Relaxed structures: HfSi

One point defect at a time was put into HfSi: Si interstitial; B interstitial. The perfect cell has 32 atoms. Its lattice was held, and the atoms relaxed.

A neutral B interstitial in HfSi (Pnma), 32-atom cell, relaxed in r2SCAN (VASP):
33
Lattice="-6.8623 0 -5.221 6.8623 0 -5.221 0 -7.541 -5.221" pbc="T T T"
Si 0.307 -6.625 -12.322
Si -3.129 -6.678 -11.165
Si 3.711 -6.676 -11.15
Hf -1.223 -4.77 -11.065
Hf -5.637 -6.63 -9.804
Hf 1.176 -6.639 -9.785
Hf 1.176 -2.901 -9.785
Si -3.686 -4.77 -9.713
Si 3.12 -4.77 -9.728
Si -0.327 -4.77 -8.556
Si 6.556 -4.77 -8.582
Si -0.223 -0.929 -8.568
Hf -2.222 -6.932 -8.49
Hf 4.634 -6.655 -8.492
Hf 4.634 -2.885 -8.492
Hf -2.222 -2.609 -8.49
B -2.292 -4.77 -8.259
Hf -4.573 -4.77 -7.209
Hf 2.227 -4.77 -7.177
Hf -4.64 -0.994 -7.19
Hf 2.222 -1.005 -7.19
Si 0.307 -6.68 -7.116
Si -6.555 -2.916 -7.101
Si 0.307 -2.86 -7.116
Hf -1.233 -4.77 -5.935
Si -3.152 -2.865 -5.929
Si 3.733 -2.863 -5.944
Hf -1.187 -1.006 -5.878
Hf 5.675 -0.993 -5.878
Hf 1.225 -2.911 -4.583
Si -3.787 -1.054 -4.529
Si 3.076 -0.946 -4.529
Si -0.223 -1.07 -3.347

A neutral B interstitial in HfSi (Pnma), 32-atom cell, relaxed in PBEsol (Quantum ESPRESSO):
33
Lattice="-6.8303 0 -5.204 6.8303 0 -5.204 0 -7.5212 -5.204" pbc="T T T"
Si 0.306 -6.608 -12.279
Si -3.114 -6.66 -11.134
Si 3.697 -6.656 -11.123
Hf -1.217 -4.758 -11.034
Hf -5.61 -6.611 -9.772
Hf 1.168 -6.62 -9.753
Hf 1.168 -2.895 -9.753
Si -3.665 -4.758 -9.676
Si 3.105 -4.758 -9.692
Si 6.526 -4.758 -8.559
Hf -2.209 -6.916 -8.467
Hf 4.613 -6.638 -8.467
Si -0.33 -4.758 -8.531
Hf 4.613 -2.878 -8.467
Hf -2.209 -2.6 -8.467
Si -0.221 -0.927 -8.547
B -2.295 -4.758 -8.188
Hf -4.557 -4.758 -7.184
Hf 2.214 -4.758 -7.154
Hf -4.617 -0.994 -7.166
Hf 2.213 -1.001 -7.166
Si 0.308 -6.663 -7.089
Si -6.525 -2.907 -7.075
Si 0.308 -2.852 -7.089
Hf -1.222 -4.758 -5.913
Si -3.134 -2.859 -5.92
Si 3.717 -2.855 -5.93
Hf -1.181 -1.004 -5.861
Hf 5.649 -0.99 -5.861
Hf 1.22 -2.905 -4.568
Si -3.772 -1.052 -4.512
Si 3.059 -0.942 -4.512
Si -0.221 -1.067 -3.343
